Relaxed structures: TiSnS2Te2

In TiSnS2Te2, one Sn atom in 4 was replaced by Ga, Sb or Bi. All runs used one cell of 24 atoms, in which the atoms and the lattice relaxed.

TiSnS2Te2 (P3m1), relaxed in PBE+D3(BJ) (VASP):
{"group": "P3m1", "cell": {"a": 3.647, "c": 12.704}, "sites": [["S", "1a", 0, 0, 0.0263], ["S", "1b", "1/3", "2/3", 0.2481], ["Sn", "1b", "1/3", "2/3", 0.9093], ["Te", "1a", 0, 0, 0.4864], ["Te", "1c", "2/3", "1/3", 0.7404], ["Ti", "1c", "2/3", "1/3", 0.3395]]}

Ga substituting for Sn in TiSnS2Te2 (P3m1), 1 in 4, relaxed in r2SCAN+D3(BJ) (VASP):
{"group": "P3m1", "cell": {"a": 7.362, "c": 12.841}, "sites": [["Ga", "1a", 0, 0, 0.0777], ["S", "1a", 0, 0, 0.7519], ["S", "1c", "2/3", "1/3", 0.9817], ["S", "3d", 0.0002, 0.5001, 0.752], ["S", "3d", 0.1633, 0.3266, 0.9838], ["Sn", "3d", 0.0003, 0.5002, 0.0944], ["Te", "1b", "1/3", "2/3", 0.2496], ["Te", "1c", "2/3", "1/3", 0.5186], ["Te", "3d", 0.1666, 0.3331, 0.5191], ["Te", "3d", 0.311, 0.1555, 0.2414], ["Ti", "1b", "1/3", "2/3", 0.662], ["Ti", "3d", 0.3336, 0.1668, 0.6622]]}

Ga substituting for Sn in TiSnS2Te2 (P3m1), 1 in 4, relaxed in PBE+D3(BJ) (VASP):
{"group": "P3m1", "cell": {"a": 7.272, "c": 12.619}, "sites": [["Ga", "1a", 0, 0, 0.069], ["S", "1a", 0, 0, 0.7545], ["S", "1c", "2/3", "1/3", 0.9776], ["S", "3d", 0.0001, 0.5001, 0.7545], ["S", "3d", 0.1647, 0.3293, 0.978], ["Sn", "3d", 0.0003, 0.5001, 0.0951], ["Te", "1b", "1/3", "2/3", 0.2633], ["Te", "1c", "2/3", "1/3", 0.5128], ["Te", "3d", 0.1664, 0.3327, 0.5141], ["Te", "3d", 0.3008, 0.1504, 0.2502], ["Ti", "1b", "1/3", "2/3", 0.6614], ["Ti", "3d", 0.334, 0.167, 0.6619]]}

Sb substituting for Sn in TiSnS2Te2 (P3m1), 1 in 4, relaxed in r2SCAN+D3(BJ) (VASP):
{"group": "P3m1", "cell": {"a": 7.473, "c": 12.767}, "sites": [["S", "1a", 0, 0, 0.7493], ["S", "1c", "2/3", "1/3", 0.9816], ["S", "3d", 0.1745, 0.3489, 0.9791], ["S", "3d", 0.5001, 0.0001, 0.7488], ["Sb", "1a", 0, 0, 0.0966], ["Sn", "3d", 0.0019, 0.501, 0.0935], ["Te", "1b", "1/3", "2/3", 0.2464], ["Te", "1c", "2/3", "1/3", 0.5188], ["Te", "3d", 0.1666, 0.3331, 0.5186], ["Te", "3d", 0.3369, 0.1685, 0.2471], ["Ti", "1b", "1/3", "2/3", 0.6613], ["Ti", "3d", 0.3333, 0.1666, 0.6615]]}

Sb substituting for Sn in TiSnS2Te2 (P3m1), 1 in 4, relaxed in PBE+D3(BJ) (VASP):
{"group": "P3m1", "cell": {"a": 7.29, "c": 12.739}, "sites": [["S", "1a", 0, 0, 0.7515], ["S", "1c", "2/3", "1/3", 0.9742], ["S", "3d", 0.0002, 0.5001, 0.7511], ["S", "3d", 0.1706, 0.3413, 0.972], ["Sb", "1a", 0, 0, 0.0873], ["Sn", "3d", 0.5008, 0.0015, 0.0924], ["Te", "1b", "1/3", "2/3", 0.2638], ["Te", "1c", "2/3", "1/3", 0.5134], ["Te", "3d", 0.1665, 0.3329, 0.5136], ["Te", "3d", 0.3261, 0.1631, 0.2609], ["Ti", "1b", "1/3", "2/3", 0.6597], ["Ti", "3d", 0.3332, 0.1666, 0.66]]}

Bi substituting for Sn in TiSnS2Te2 (P3m1), 1 in 4, relaxed in r2SCAN+D3(BJ) (VASP):
{"group": "P3m1", "cell": {"a": 7.499, "c": 12.8}, "sites": [["Bi", "1a", 0, 0, 0.0827], ["S", "1a", 0, 0, 0.7492], ["S", "1c", "2/3", "1/3", 0.9847], ["S", "3d", 0.1824, 0.3648, 0.977], ["S", "3d", 0.5001, 0.0002, 0.7481], ["Sn", "3d", 0.0026, 0.5013, 0.096], ["Te", "1b", "1/3", "2/3", 0.2498], ["Te", "1c", "2/3", "1/3", 0.5197], ["Te", "3d", 0.1665, 0.3329, 0.5196], ["Te", "3d", 0.3342, 0.1671, 0.2483], ["Ti", "1b", "1/3", "2/3", 0.6614], ["Ti", "3d", 0.3335, 0.1668, 0.6618]]}

Bi substituting for Sn in TiSnS2Te2 (P3m1), 1 in 4, relaxed in PBE+D3(BJ) (VASP):
{"group": "P3m1", "cell": {"a": 7.352, "c": 12.701}, "sites": [["Bi", "1a", 0, 0, 0.0825], ["S", "1a", 0, 0, 0.7515], ["S", "1c", "2/3", "1/3", 0.9779], ["S", "3d", 0.0002, 0.5001, 0.7504], ["S", "3d", 0.1781, 0.3562, 0.9705], ["Sn", "3d", 0.0008, 0.5004, 0.094], ["Te", "1b", "1/3", "2/3", 0.2611], ["Te", "1c", "2/3", "1/3", 0.5148], ["Te", "3d", 0.1664, 0.3328, 0.5145], ["Te", "3d", 0.3311, 0.1656, 0.2604], ["Ti", "1b", "1/3", "2/3", 0.6603], ["Ti", "3d", 0.3329, 0.1665, 0.6609]]}
